Relaxed structures: CuInS2

Hydrostatic pressure was applied to CuInS2. The atoms and the lattice relaxed at each pressure.

CuInS2 (I-42d), at 1.5 GPa, relaxed in r2SCAN (VASP):
{"group": "I-42d", "cell": {"a": 5.484, "c": 11.063}, "sites": [["Cu", "4a", 0, 0, 0], ["In", "4b", 0, 0, 0.5], ["S", "8d", 0.2209, 0.75, 0.125]]}

CuInS2 (I-42d), at 1.5 GPa, relaxed in PBEsol (VASP):
{"group": "I-42d", "cell": {"a": 5.449, "c": 10.988}, "sites": [["Cu", "4a", 0, 0, 0], ["In", "4b", 0, 0, 0.5], ["S", "8d", 0.2171, 0.75, 0.125]]}

CuInS2 (I-42d), at 3 GPa, relaxed in r2SCAN (VASP):
{"group": "I-42d", "cell": {"a": 5.452, "c": 11.008}, "sites": [["Cu", "4a", 0, 0, 0], ["In", "4b", 0, 0, 0.5], ["S", "8d", 0.2201, 0.75, 0.125]]}

CuInS2 (I-42d), at 3 GPa, relaxed in PBEsol (VASP):
{"group": "I-42d", "cell": {"a": 5.416, "c": 10.93}, "sites": [["Cu", "4a", 0, 0, 0], ["In", "4b", 0, 0, 0.5], ["S", "8d", 0.2165, 0.75, 0.125]]}

CuInS2 (I-42d), at 4.5 GPa, relaxed in r2SCAN (VASP):
{"group": "I-42d", "cell": {"a": 5.421, "c": 10.953}, "sites": [["Cu", "4a", 0, 0, 0], ["In", "4b", 0, 0, 0.5], ["S", "8d", 0.2194, 0.75, 0.125]]}

CuInS2 (I-42d), at 4.5 GPa, relaxed in PBEsol (VASP):
{"group": "I-42d", "cell": {"a": 5.386, "c": 10.876}, "sites": [["Cu", "4a", 0, 0, 0], ["In", "4b", 0, 0, 0.5], ["S", "8d", 0.216, 0.75, 0.125]]}
